Relaxed structures: Sc2AgGa2

In Sc2AgGa2, every Ag atom was replaced by Li, Pd or Cd. Each began in the structure of Sc2AgGa2, and the atoms and the lattice relaxed within its symmetry.

Sc2AgGa2 (P4/mbm), relaxed in PBEsol (our DFT code):
{"group": "P4/mbm", "cell": {"a": 6.716, "c": 4.069}, "sites": [["Ag", "2b", 0, 0, 0.5], ["Ga", "4h", 0.1333, 0.3667, 0.5], ["Sc", "4g", 0.1676, 0.6676, 0]]}

Sc2AgGa2 (P4/mbm), relaxed in BEEF-vdW (VASP):
{"group": "P4/mbm", "cell": {"a": 6.905, "c": 4.083}, "sites": [["Ag", "2b", 0, 0, 0.5], ["Ga", "4h", 0.1332, 0.3668, 0.5], ["Sc", "4g", 0.1668, 0.6668, 0]]}

Sc2AgGa2 (P4/mbm), relaxed in HISS (our DFT code):
{"group": "P4/mbm", "cell": {"a": 6.776, "c": 4.138}, "sites": [["Ag", "2b", 0, 0, 0.5], ["Ga", "4h", 0.1332, 0.3668, 0.5], ["Sc", "4g", 0.1669, 0.6669, 0]]}

Sc2AgGa2 (P4/mbm), relaxed in HSE06 (our DFT code):
{"group": "P4/mbm", "cell": {"a": 6.79, "c": 4.143}, "sites": [["Ag", "2b", 0, 0, 0.5], ["Ga", "4h", 0.1335, 0.3665, 0.5], ["Sc", "4g", 0.1669, 0.6669, 0]]}

Sc2LiGa2 (P4/mbm), relaxed in r2SCAN (our DFT code):
{"group": "P4/mbm", "cell": {"a": 6.856, "c": 4.091}, "sites": [["Ga", "4h", 0.1354, 0.3646, 0.5], ["Li", "2b", 0, 0, 0.5], ["Sc", "4g", 0.1657, 0.6657, 0]]}

Sc2LiGa2 (P4/mbm), relaxed in PBEsol (our DFT code):
{"group": "P4/mbm", "cell": {"a": 6.786, "c": 4.063}, "sites": [["Ga", "4h", 0.1363, 0.3637, 0.5], ["Li", "2b", 0, 0, 0.5], ["Sc", "4g", 0.1652, 0.6652, 0]]}

Sc2LiGa2 (P4/mbm), relaxed in BEEF-vdW (VASP):
{"group": "P4/mbm", "cell": {"a": 6.857, "c": 4.144}, "sites": [["Ga", "4h", 0.1378, 0.3622, 0.5], ["Li", "2b", 0, 0, 0.5], ["Sc", "4g", 0.1648, 0.6648, 0]]}

Sc2LiGa2 (P4/mbm), relaxed in HISS (our DFT code):
{"group": "P4/mbm", "cell": {"a": 6.841, "c": 4.119}, "sites": [["Ga", "4h", 0.1357, 0.3643, 0.5], ["Li", "2b", 0, 0, 0.5], ["Sc", "4g", 0.1656, 0.6656, 0]]}

Sc2LiGa2 (P4/mbm), relaxed in HSE06 (our DFT code):
{"group": "P4/mbm", "cell": {"a": 6.844, "c": 4.131}, "sites": [["Ga", "4h", 0.1365, 0.3635, 0.5], ["Li", "2b", 0, 0, 0.5], ["Sc", "4g", 0.1651, 0.6651, 0]]}

Sc2PdGa2 (P4/mbm), relaxed in PBEsol (our DFT code):
{"group": "P4/mbm", "cell": {"a": 6.629, "c": 4.003}, "sites": [["Ga", "4h", 0.1343, 0.3657, 0.5], ["Pd", "2b", 0, 0, 0.5], ["Sc", "4g", 0.1697, 0.6697, 0]]}

Sc2PdGa2 (P4/mbm), relaxed in BEEF-vdW (VASP):
{"group": "P4/mbm", "cell": {"a": 6.774, "c": 4.049}, "sites": [["Ga", "4h", 0.1348, 0.3652, 0.5], ["Pd", "2b", 0, 0, 0.5], ["Sc", "4g", 0.1683, 0.6683, 0]]}

Sc2PdGa2 (P4/mbm), relaxed in HISS (our DFT code):
{"group": "P4/mbm", "cell": {"a": 6.66, "c": 4.085}, "sites": [["Ga", "4h", 0.1346, 0.3654, 0.5], ["Pd", "2b", 0, 0, 0.5], ["Sc", "4g", 0.1685, 0.6685, 0]]}

Sc2PdGa2 (P4/mbm), relaxed in HSE06 (our DFT code):
{"group": "P4/mbm", "cell": {"a": 6.679, "c": 4.084}, "sites": [["Ga", "4h", 0.1348, 0.3652, 0.5], ["Pd", "2b", 0, 0, 0.5], ["Sc", "4g", 0.1686, 0.6686, 0]]}

Sc2CdGa2 (P4/mbm), relaxed in PBEsol (our DFT code):
{"group": "P4/mbm", "cell": {"a": 6.971, "c": 3.919}, "sites": [["Cd", "2b", 0, 0, 0.5], ["Ga", "4h", 0.1274, 0.3726, 0.5], ["Sc", "4g", 0.1704, 0.6704, 0]]}

Sc2CdGa2 (P4/mbm), relaxed in BEEF-vdW (VASP) (doubtful: it relaxed to a cell whose proportions differ from the given one's by over 8%):
{"group": "P4/mbm", "cell": {"a": 7.333, "c": 3.745}, "sites": [["Cd", "2b", 0, 0, 0.5], ["Ga", "4h", 0.1234, 0.3766, 0.5], ["Sc", "4g", 0.1746, 0.6746, 0]]}

Sc2CdGa2 (P4/mbm), relaxed in HISS (our DFT code):
{"group": "P4/mbm", "cell": {"a": 6.953, "c": 4.07}, "sites": [["Cd", "2b", 0, 0, 0.5], ["Ga", "4h", 0.1277, 0.3723, 0.5], ["Sc", "4g", 0.1687, 0.6687, 0]]}

Sc2CdGa2 (P4/mbm), relaxed in HSE06 (our DFT code) (doubtful: it relaxed to a cell whose proportions differ from the given one's by over 8%):
{"group": "P4/mbm", "cell": {"a": 6.874, "c": 4.197}, "sites": [["Cd", "2b", 0, 0, 0.5], ["Ga", "4h", 0.1306, 0.3694, 0.5], ["Sc", "4g", 0.1668, 0.6668, 0]]}
